Relaxed structures: YCoO3

Films of YCoO3 with (11-20) faces were cut to different thicknesses. Each has the bulk's composition, and bare surfaces. The in-plane lattice was held at the bulk's, and all atoms relaxed.

The (11-20) surface of YCoO3 (R-3c), 5.3 Å film, relaxed in PBEsol (VASP):
20
Lattice="5.084 0.0045 0 -0.5076 7.3473 0 0 0 17.8612" pbc="T T F"
O 0.929 0.102 6.629
O 3.901 3.576 6.629
O 2.161 5.513 7.141
Y -0.381 5.51 7.313
Y -0.127 1.837 7.616
Co 2.455 3.786 7.746
Co 1.867 7.24 7.746
O 2.415 1.839 8.023
O 0.727 3.897 8.448
O 3.595 7.129 8.448
O 3.269 3.899 9.414
O 1.053 7.126 9.414
O -0.127 1.837 9.838
Co -0.086 3.783 10.115
Co 4.409 7.242 10.115
Y 2.415 1.839 10.245
Y 2.161 5.513 10.548
O -0.381 5.51 10.72
O 3.471 0.105 11.232
O 1.359 3.574 11.232

The (11-20) surface of YCoO3 (R-3c), 8.0 Å film, relaxed in PBEsol (VASP):
30
Lattice="5.084 0.0045 0 -0.5076 7.3473 0 0 0 20.5295" pbc="T T F"
O 0.876 0.094 6.628
O 3.954 3.584 6.628
O 2.161 5.513 7.104
Y -0.381 5.51 7.399
Y -0.127 1.837 7.59
Co 2.445 3.788 7.682
Co 1.877 7.238 7.682
O 2.415 1.839 7.929
O 0.755 4.029 8.645
O 3.568 6.996 8.645
O 3.245 3.876 9.317
O 1.077 7.15 9.317
O -0.127 1.837 9.777
Y 2.415 1.839 10.188
Co 0 0 10.265
Co -0.254 3.674 10.265
Y 2.161 5.513 10.342
O -0.381 5.51 10.753
O 3.499 0.202 11.212
O 1.331 3.476 11.212
O 1.008 0.355 11.884
O 3.822 3.323 11.884
O 2.161 5.513 12.6
Co 2.699 0.114 12.847
Co 2.131 3.564 12.847
Y -0.381 5.51 12.939
Y -0.127 1.837 13.131
O 2.415 1.839 13.426
O 0.622 3.768 13.902
O 3.701 7.258 13.902

The (11-20) surface of YCoO3 (R-3c), 10.7 Å film, relaxed in PBEsol (VASP):
40
Lattice="5.084 0.0045 0 -0.5076 7.3473 0 0 0 23.1978" pbc="T T F"
O 0.857 0.093 6.634
O 3.973 3.586 6.634
O 2.161 5.513 7.095
Y -0.381 5.51 7.397
Y -0.127 1.837 7.588
Co 2.455 3.787 7.683
Co 1.868 7.239 7.683
O 2.415 1.839 7.928
O 0.788 4.069 8.673
O 3.534 6.956 8.673
O 3.246 3.85 9.33
O 1.077 7.176 9.33
O -0.127 1.837 9.762
Y 2.415 1.839 10.229
Co -0.236 3.684 10.242
Co 4.558 7.341 10.242
Y 2.161 5.513 10.294
O -0.381 5.51 10.713
O 3.551 0.321 11.358
O 1.279 3.357 11.358
O 1.009 0.319 11.84
O 3.821 3.359 11.84
O 2.161 5.513 12.485
Y -0.381 5.51 12.903
Y -0.127 1.837 12.969
Co 2.306 3.687 12.956
Co 2.016 7.339 12.956
O 2.415 1.839 13.436
O 0.704 3.848 13.868
O 3.619 7.178 13.868
O 3.33 4.072 14.524
O 0.993 6.954 14.524
O -0.127 1.837 15.27
Co -0.087 3.785 15.514
Co 4.41 7.241 15.514
Y 2.415 1.839 15.609
Y 2.161 5.513 15.801
O -0.381 5.51 16.103
O 3.399 0.095 16.564
O 1.431 3.583 16.564
